Relaxed structures: TaSn2SSe5

One point defect at a time was put into TaSn2SSe5: Se vacancy (site 3 of 5); F interstitial; Li interstitial. The perfect cell has 27 atoms. Its lattice was held, and the atoms relaxed.

TaSn2SSe5 (Cm), relaxed in rVV10:
{"group": "Cm", "cell": {"a": 13.725, "b": 3.787, "c": 9.306, "beta": 102.72}, "sites": [["S", "2a", 0.3492, 0.5, 0.4708], ["Se", "2a", 0.0286, 0.5, 0.7964], ["Se", "2a", 0.1298, 0, 0.499], ["Se", "2a", 0.2095, 0, 0.1425], ["Se", "2a", 0.2924, 0.5, 0.8753], ["Se", "2a", 0.4864, 0, 0.2149], ["Sn", "2a", 0.3216, 0, 0.6765], ["Sn", "2a", 0.4962, 0.5, 0.9989], ["Ta", "2a", 0.1863, 0.5, 0.3257]]}

A neutral Se vacancy (site 3 of 5) in TaSn2SSe5 (Cm), 27-atom cell, relaxed in r2SCAN+D3(BJ):
26
Lattice="-6.9293 5.5336 -0.1292 6.9293 5.5336 0.1292 2.4484 0 -8.8335" pbc="T T T"
Sn 2.231 3.534 -8.667
Sn 2.231 7.533 -8.667
Se -2.063 5.534 -7.685
Se 4.81 3.72 -7.59
Se 4.81 7.348 -7.59
Se 1.699 5.534 -7.002
Se 1.665 1.742 -6.926
Se 1.665 9.325 -6.926
Ta -2.68 3.669 -5.984
Ta -2.68 7.398 -5.984
Ta 4.158 5.534 -5.899
S -0.702 3.521 -4.896
S -0.702 7.546 -4.896
S 6.065 5.534 -4.585
Se 3.061 3.677 -4.359
Se -3.643 5.534 -4.369
Se 3.061 7.39 -4.359
Sn -1.322 5.534 -2.988
Sn 5.287 3.698 -2.792
Sn 5.287 7.369 -2.792
Se 0.844 1.924 -1.729
Se 0.844 9.143 -1.729
Se -2.477 3.728 -1.211
Se -2.477 7.339 -1.211
Se 4.448 5.534 -1.035
Sn 6.892 5.534 0.125

A neutral Se vacancy (site 3 of 5) in TaSn2SSe5 (Cm), 27-atom cell, relaxed in rVV10:
26
Lattice="-6.8591 5.6801 -0.2095 6.8591 5.6801 0.2095 2.3245 0 -9.011" pbc="T T T"
Sn 2.099 3.636 -8.829
Sn 2.099 7.724 -8.829
Se -2.059 5.68 -7.861
Se 4.745 3.816 -7.686
Se 4.745 7.544 -7.686
Se 1.541 1.787 -7.06
Se 1.584 5.68 -7.102
Se 1.541 9.573 -7.06
Ta -2.698 3.769 -6.156
Ta -2.698 7.591 -6.156
Ta 4.108 5.68 -5.98
S -0.706 3.649 -5.073
S -0.706 7.711 -5.073
S 6.018 5.68 -4.684
Se -3.743 5.68 -4.555
Se 2.932 3.777 -4.469
Se 2.932 7.583 -4.469
Sn -1.414 5.68 -3.075
Sn 5.171 3.792 -2.767
Sn 5.171 7.568 -2.767
Se 0.898 1.995 -1.774
Se 0.898 9.365 -1.774
Se -2.543 3.845 -1.224
Se -2.543 7.515 -1.224
Se 4.32 5.68 -0.982
Sn 6.846 5.68 0.197

A neutral F interstitial in TaSn2SSe5 (Cm), 27-atom cell, relaxed in r2SCAN+D3(BJ):
28
Lattice="-6.9293 5.5336 -0.1292 6.9293 5.5336 0.1292 2.4484 0 -8.8335" pbc="T T T"
Sn 2.386 3.767 -8.805
Sn 2.294 0.264 -8.713
Sn 1.863 7.564 -8.626
Se -2.135 5.63 -7.702
Se 4.887 3.772 -7.552
Se 5.044 7.497 -7.457
Se 1.75 5.615 -7.01
Se 1.673 2.049 -6.892
Se 1.637 9.423 -6.925
Ta -2.728 3.706 -6.084
Ta -2.71 7.474 -5.956
Ta 4.318 5.656 -5.865
S -0.732 7.295 -4.835
S -0.849 3.759 -4.727
S 6.251 5.755 -4.666
Se -3.895 5.636 -4.492
Se 3.088 7.442 -4.394
Se 3.238 3.812 -4.32
Sn -1.689 5.545 -3.001
Sn -1.364 9.314 -2.985
Sn 5.28 7.449 -2.742
Se 0.923 5.28 -2.075
Se 0.847 1.94 -1.71
Se 1.214 7.533 -1.624
Se -2.641 7.425 -1.29
Se -2.503 3.796 -1.153
F 0.55 9.925 -1.171
Se 4.464 5.58 -1.013

A neutral F interstitial in TaSn2SSe5 (Cm), 27-atom cell, relaxed in rVV10:
28
Lattice="-6.8591 5.6801 -0.2095 6.8591 5.6801 0.2095 2.3245 0 -9.011" pbc="T T T"
Sn 2.235 3.862 -8.974
Sn 2.191 0.262 -8.902
Sn 1.679 7.756 -8.753
Se -2.135 5.776 -7.88
Se 4.804 3.89 -7.651
Se 4.933 7.684 -7.573
Se 1.606 5.752 -7.111
Se 1.561 2.086 -7.008
Se 1.533 9.689 -7.037
Ta -2.711 3.789 -6.255
Ta -2.708 7.683 -6.126
Ta 4.219 5.78 -5.927
S -0.723 7.49 -5.02
S -0.835 3.879 -4.894
S 6.187 5.89 -4.77
Se -3.953 5.812 -4.671
Se 2.945 7.655 -4.506
Se 3.114 3.916 -4.399
Sn -1.769 5.68 -3.053
Sn -1.332 9.558 -3.05
Sn 5.16 7.639 -2.73
Se 0.93 5.446 -2.134
Se 0.879 2.002 -1.769
Se 1.205 7.739 -1.631
Se -2.718 7.647 -1.324
F 0.593 10.192 -1.251
Se -2.593 3.883 -1.186
Se 4.358 5.698 -0.965

A neutral Li interstitial in TaSn2SSe5 (Cm), 27-atom cell, relaxed in r2SCAN+D3(BJ):
28
Lattice="-6.9293 5.5336 -0.1292 6.9293 5.5336 0.1292 2.4484 0 -8.8335" pbc="T T T"
Se -2.012 5.549 -7.673
Se 4.923 3.689 -7.536
Se 4.918 7.362 -7.544
Se 1.736 1.853 -6.998
Se 1.736 5.525 -6.998
Se 1.773 9.223 -7.037
Ta -2.713 3.689 -6.051
Ta -2.794 7.404 -6.026
Ta 4.135 5.508 -5.897
S -0.815 3.689 -4.702
S -0.864 7.417 -4.664
Se -3.823 5.538 -4.47
S 6.065 5.495 -4.535
Li 1.044 9.223 -4.505
Se 3.014 3.689 -4.355
Se 3.106 7.374 -4.341
Sn -1.577 5.526 -2.908
Sn 5.352 7.386 -2.779
Sn 5.151 3.689 -2.702
Se 0.901 1.855 -1.775
Se 0.901 5.523 -1.775
Se 0.819 9.223 -1.758
Se -2.458 3.689 -1.182
Se -2.478 7.325 -1.127
Se 4.451 5.587 -0.998
Sn 0.002 0.043 -0.02
Sn -0.013 3.689 -0.019
Sn 0.002 7.335 -0.02

A neutral Li interstitial in TaSn2SSe5 (Cm), 27-atom cell, relaxed in rVV10:
28
Lattice="-6.8591 5.6801 -0.2095 6.8591 5.6801 0.2095 2.3245 0 -9.011" pbc="T T T"
Se -2.001 5.697 -7.852
Se 4.86 3.787 -7.634
Se 4.858 7.556 -7.642
Se 1.668 9.467 -7.158
Se 1.626 1.898 -7.104
Se 1.626 5.675 -7.104
Ta -2.691 3.787 -6.23
Ta -2.775 7.599 -6.198
Ta 4.084 5.654 -5.988
S -0.807 3.787 -4.876
S -0.865 7.61 -4.832
Se -3.879 5.685 -4.664
S 5.994 5.644 -4.622
Li 0.921 9.467 -4.609
Se 2.875 3.787 -4.48
Se 2.98 7.569 -4.454
Sn -1.629 5.672 -2.976
Sn 5.23 7.582 -2.767
Sn 4.983 3.787 -2.652
Se 0.931 1.907 -1.824
Se 0.931 5.666 -1.824
Se 0.838 9.467 -1.805
Se -2.529 3.787 -1.205
Se -2.554 7.503 -1.132
Se 4.305 5.751 -0.923
Sn -0.005 0.047 -0.022
Sn -0.033 3.787 -0.016
Sn -0.005 7.526 -0.022
